Relaxed structures: BaCoTaO5

Films of BaCoTaO5 were cut with (010) or (110) faces. Each has the bulk's composition, and bare surfaces. Indices refer to the conventional cell of the ordered crystal (C2/c). The in-plane lattice was held at the bulk's, and all atoms relaxed.

BaCoTaO5 (C2/c), spin-polarized, relaxed in PBEsol:
{"group": "C2/c", "cell": {"a": 6.972, "b": 9.453, "c": 7.535, "beta": 112.86}, "sites": [["Ba", "4e", 0, 0.3312, 0.75], ["Co", "4e", 0, 0.3138, 0.25], ["O", "4e", 0, 0.0557, 0.75], ["O", "8f", 0.0862, 0.1966, 0.0969], ["O", "8f", 0.2038, 0.4357, 0.4083], ["Ta", "4a", 0, 0, 0]]}

BaCoTaO5 (C2/c), spin-polarized, relaxed in r2SCAN:
{"group": "C2/c", "cell": {"a": 6.865, "b": 9.587, "c": 7.519, "beta": 111.53}, "sites": [["Ba", "4e", 0, 0.3309, 0.75], ["Co", "4e", 0, 0.3161, 0.25], ["O", "4e", 0, 0.0561, 0.75], ["O", "8f", 0.0817, 0.1934, 0.0964], ["O", "8f", 0.1985, 0.4378, 0.4131], ["Ta", "4a", 0, 0, 0]]}

The (010) surface of BaCoTaO5 (C2/c), 9.5 Å film, spin-polarized, relaxed in HSE06:
32
Lattice="7.5372 0.0098 0 -2.7013 6.4085 0 0 0 21.4442" pbc="T T F"
O 2.107 2.446 6.487
O -1.039 3.968 6.487
Ba 1.884 0.002 6.736
Co 5.653 0.007 6.911
O 6.489 1.354 7.611
O 2.116 5.069 7.611
O 4.302 3.212 8.006
Ta 2.386 3.122 8.114
Ta -1.318 3.292 8.114
O 0.534 3.207 8.83
O 2.479 1.262 8.958
O -1.412 5.152 8.958
Co 1.884 0.002 10.128
Ba 5.653 0.007 10.068
O 5.652 2.67 10.319
O 2.952 3.753 10.319
O 0.534 0.544 11.125
O 0.533 5.87 11.125
Co 4.302 3.212 11.316
Ba 0.534 3.207 11.376
O 3.708 1.952 12.487
O 4.897 4.471 12.487
O 5.653 0.007 12.614
Ta 3.801 0.092 13.33
Ta 4.804 6.331 13.33
O 1.884 0.002 13.438
O -0.302 1.86 13.834
O 1.37 4.553 13.834
Co 0.534 3.207 14.534
Ba 4.302 3.212 14.708
O 4.08 0.768 14.957
O 4.524 5.655 14.957

The (010) surface of BaCoTaO5 (C2/c), 9.5 Å film, spin-polarized, relaxed in PBEsol:
32
Lattice="7.5347 0.0002 0 -2.7088 6.4244 0 0 0 21.4442" pbc="T T F"
O 2.077 2.439 6.508
O -1.018 3.986 6.508
Ba 1.884 0 6.764
Co 5.651 0 6.952
O 6.465 1.353 7.612
O 2.128 5.072 7.612
O 4.297 3.212 8.011
Ta 2.382 3.118 8.143
Ta -1.324 3.306 8.143
O 0.529 3.212 8.857
O 2.483 1.266 8.971
O -1.424 5.158 8.971
Co 1.884 0 10.145
Ba 5.651 0 10.065
O 5.664 2.662 10.291
O 2.929 3.763 10.291
O 0.516 0.551 11.153
O 0.543 5.874 11.153
Co 4.297 3.212 11.3
Ba 0.529 3.212 11.38
O 3.698 1.946 12.473
O 4.896 4.479 12.473
O 5.651 0 12.587
Ta 3.798 0.094 13.302
Ta 4.795 6.33 13.302
O 1.884 0 13.433
O -0.285 1.86 13.833
O 1.344 4.565 13.833
Co 0.529 3.212 14.492
Ba 4.297 3.212 14.68
O 4.104 0.774 14.936
O 4.49 5.651 14.936

The (010) surface of BaCoTaO5 (C2/c), 9.5 Å film, spin-polarized, relaxed in r2SCAN:
32
Lattice="7.519 0.1087 0 -2.6106 6.3483 0 0 0 21.4442" pbc="T T F"
O 2.126 2.484 6.48
O -0.977 3.919 6.48
Ba 1.88 0.027 6.708
Co 5.639 0.082 6.94
O 6.54 1.405 7.592
O 2.128 5.107 7.592
O 4.334 3.256 7.996
Ta 2.419 3.144 8.115
Ta -1.27 3.258 8.115
O 0.574 3.201 8.84
O 2.524 1.285 8.953
O -1.375 5.118 8.953
Co 1.88 0.027 10.119
Ba 5.639 0.082 10.051
O 5.685 2.726 10.301
O 2.982 3.786 10.301
O 0.528 0.557 11.143
O 0.621 5.846 11.143
Co 4.334 3.256 11.325
Ba 0.574 3.201 11.393
O 3.69 1.998 12.491
O 4.978 4.514 12.491
O 5.639 0.082 12.604
Ta 3.795 0.139 13.329
Ta 4.873 6.373 13.329
O 1.88 0.027 13.448
O -0.326 1.878 13.852
O 1.475 4.524 13.852
Co 0.574 3.201 14.504
Ba 4.334 3.256 14.736
O 4.088 0.799 14.964
O 4.58 5.713 14.964

The (110) surface of BaCoTaO5 (C2/c), 10.6 Å film, spin-polarized, relaxed in HSE06:
32
Lattice="7.5382 0.0052 0 -1.3514 5.755 0 0 0 22.1438" pbc="T T F"
O 5.155 2.793 6.525
Ba 5.77 5.238 6.597
O 1.869 0.797 6.894
O 1.308 3.688 7.148
Co 1.817 5.349 7.152
O 4.742 0.211 7.752
O 7.098 1.592 8.129
Ta 5.235 2.21 8.224
Ta 1.454 2.053 8.437
O 3.335 2.491 8.694
O 5.758 3.973 8.896
O 1.558 0.554 9.664
O 0.947 3.339 9.843
Co -0.433 4.56 10.15
Ba 3.502 4.704 10.233
O 5.338 1.575 10.455
O 6.27 4.788 11.688
Ba 0.567 1.654 11.911
Co 4.503 1.799 11.994
O 3.122 3.019 12.301
O 3.863 0.049 12.48
O 5.85 2.39 13.248
O 0.734 3.867 13.45
Ta 2.616 4.305 13.707
Ta 6.372 4.154 13.92
O 4.51 4.772 14.015
O 0.679 0.393 14.392
Co 2.252 1.01 14.992
O 2.762 2.67 14.996
O 2.2 5.562 15.249
Ba 5.837 1.126 15.547
O 6.452 3.571 15.619

The (110) surface of BaCoTaO5 (C2/c), 10.6 Å film, spin-polarized, relaxed in PBEsol:
32
Lattice="7.5347 0.0001 0 -1.3544 5.7146 0 0 0 22.1438" pbc="T T F"
O 5.217 2.755 6.568
Ba 5.797 5.18 6.65
O 1.889 0.783 6.936
O 1.278 3.629 7.154
Co 1.84 5.296 7.195
O 4.772 0.188 7.797
O 7.123 1.532 8.222
Ta 5.259 2.153 8.28
Ta 1.477 2.081 8.42
O 3.357 2.49 8.711
O 5.799 3.947 8.936
O 1.606 0.544 9.707
O 0.974 3.349 9.864
Co -0.402 4.583 10.119
Ba 3.527 4.649 10.262
O 5.309 1.568 10.449
O 6.289 4.742 11.695
Ba 0.536 1.661 11.881
Co 4.466 1.727 12.025
O 3.09 2.961 12.28
O 3.812 0.052 12.437
O 5.799 2.363 13.207
O 0.707 3.82 13.432
Ta 2.586 4.229 13.724
Ta 6.339 4.158 13.864
O 4.476 4.778 13.921
O 0.646 0.408 14.347
Co 2.223 1.014 14.949
O 2.786 2.681 14.989
O 2.174 5.527 15.208
Ba 5.801 1.131 15.494
O 6.381 3.555 15.575

The (110) surface of BaCoTaO5 (C2/c), 10.6 Å film, spin-polarized, relaxed in r2SCAN:
32
Lattice="7.519 0.0611 0 -1.3053 5.7484 0 0 0 22.1438" pbc="T T F"
O 5.255 2.785 6.526
Ba 5.909 5.239 6.6
O 1.961 0.815 6.892
O 1.336 3.689 7.157
Co 1.931 5.339 7.165
O 4.803 0.212 7.769
O 7.165 1.581 8.182
Ta 5.312 2.222 8.239
Ta 1.534 2.067 8.445
O 3.409 2.515 8.694
O 5.843 3.985 8.9
O 1.668 0.548 9.683
O 1.02 3.343 9.843
Co -0.349 4.597 10.145
Ba 3.578 4.719 10.253
O 5.365 1.612 10.483
O 6.26 4.842 11.661
Ba 0.528 1.673 11.891
Co 4.455 1.796 11.999
O 3.087 3.05 12.301
O 3.743 0.096 12.46
O 5.782 2.469 13.244
O 0.697 3.877 13.45
Ta 2.572 4.326 13.698
Ta 6.313 4.232 13.905
O 4.46 4.873 13.961
O 0.608 0.432 14.374
Co 2.175 1.054 14.978
O 2.77 2.704 14.987
O 2.145 5.578 15.252
Ba 5.716 1.214 15.544
O 6.37 3.669 15.618
